Relaxed structures: RbMgCl3

In RbMgCl3, a fraction x of the Rb atoms was replaced by Cs. Every composition used one cell of 10 atoms with 2 of these sites, and the atoms and the lattice relaxed.

RbMgCl3 (Pm-3m), relaxed in LDA (our DFT code):
{"group": "Pm-3m", "cell": {"a": 4.884}, "sites": [["Cl", "3c", 0, 0.5, 0.5], ["Mg", "1b", 0.5, 0.5, 0.5], ["Rb", "1a", 0, 0, 0]]}

RbMgCl3 (Pm-3m), relaxed in r2SCAN+D3(BJ)-ATM (our DFT code):
{"group": "Pm-3m", "cell": {"a": 4.98}, "sites": [["Cl", "3c", 0, 0.5, 0.5], ["Mg", "1b", 0.5, 0.5, 0.5], ["Rb", "1a", 0, 0, 0]]}

CsRbMg2Cl6 (Fm-3m), relaxed in PBEsol (Quantum ESPRESSO):
{"group": "Fm-3m", "cell": {"a": 10.006}, "sites": [["Cl", "24d", 0, 0.25, 0.25], ["Cs", "4a", 0, 0, 0], ["Mg", "8c", 0.25, 0.25, 0.25], ["Rb", "4b", 0, 0, 0.5]]}

CsRbMg2Cl6 (Fm-3m), relaxed in LDA (our DFT code):
{"group": "Fm-3m", "cell": {"a": 9.833}, "sites": [["Cl", "24d", 0, 0.25, 0.25], ["Cs", "4a", 0, 0, 0], ["Mg", "8c", 0.25, 0.25, 0.25], ["Rb", "4b", 0, 0, 0.5]]}

CsRbMg2Cl6 (Fm-3m), relaxed in r2SCAN+D3(BJ)-ATM (our DFT code):
{"group": "Fm-3m", "cell": {"a": 10.036}, "sites": [["Cl", "24d", 0, 0.25, 0.25], ["Cs", "4a", 0, 0, 0], ["Mg", "8c", 0.25, 0.25, 0.25], ["Rb", "4b", 0, 0, 0.5]]}

CsMgCl3 (Pm-3m), relaxed in r2SCAN (our DFT code):
{"group": "Pm-3m", "cell": {"a": 5.078}, "sites": [["Cl", "3c", 0, 0.5, 0.5], ["Cs", "1a", 0, 0, 0], ["Mg", "1b", 0.5, 0.5, 0.5]]}

CsMgCl3 (Pm-3m), relaxed in r2SCAN+D3(BJ)-ATM (our DFT code):
{"group": "Pm-3m", "cell": {"a": 5.053}, "sites": [["Cl", "3c", 0, 0.5, 0.5], ["Cs", "1a", 0, 0, 0], ["Mg", "1b", 0.5, 0.5, 0.5]]}
